Relaxed structures: HfZn2

The amount of Ta in HfZn2 was varied, by putting it in place of one Hf atom in cells of 24 and 12 atoms. In each cell the atoms and the lattice relaxed.

HfZn2 (Fd-3m), relaxed in r2SCAN (VASP):
{"group": "Fd-3m", "origin": 2, "cell": {"a": 7.278}, "sites": [["Hf", "8b", 0.125, 0.125, 0.625], ["Zn", "16c", 0, 0, 0]]}

Ta substituting for Hf in HfZn2 (Fd-3m), 12.5% Ta, relaxed in r2SCAN (VASP):
{"group": "P-43m", "cell": {"a": 7.249}, "sites": [["Hf", "3c", 0, 0.5, 0.5], ["Hf", "4e", 0.2463, 0.2463, 0.7537], ["Ta", "1a", 0, 0, 0], ["Zn", "4e", 0.375, 0.375, 0.375], ["Zn", "12i", 0.1243, 0.1243, 0.3732]]}

Ta substituting for Hf in HfZn2 (Fd-3m), 12.5% Ta, relaxed in PBEsol (Quantum ESPRESSO):
{"group": "P-43m", "cell": {"a": 7.198}, "sites": [["Hf", "3c", 0, 0.5, 0.5], ["Hf", "4e", 0.2465, 0.2465, 0.7535], ["Ta", "1a", 0, 0, 0], ["Zn", "4e", 0.3749, 0.3749, 0.3749], ["Zn", "12i", 0.1242, 0.1242, 0.373]]}

Ta substituting for Hf in HfZn2 (Fd-3m), 25% Ta, relaxed in r2SCAN (VASP):
{"group": "P-4m2", "cell": {"a": 5.105, "c": 7.22}, "sites": [["Hf", "1b", 0.5, 0.5, 0], ["Hf", "2g", 0, 0.5, 0.2576], ["Ta", "1d", 0, 0, 0.5], ["Zn", "4j", 0, 0.2482, 0.8726], ["Zn", "4k", 0.248, 0.5, 0.6235]]}

Ta substituting for Hf in HfZn2 (Fd-3m), 25% Ta, relaxed in PBEsol (Quantum ESPRESSO):
{"group": "P-4m2", "cell": {"a": 5.067, "c": 7.166}, "sites": [["Hf", "1b", 0.5, 0.5, 0], ["Hf", "2g", 0, 0.5, 0.2569], ["Ta", "1d", 0, 0, 0.5], ["Zn", "4j", 0, 0.2481, 0.8724], ["Zn", "4k", 0.2479, 0.5, 0.6233]]}
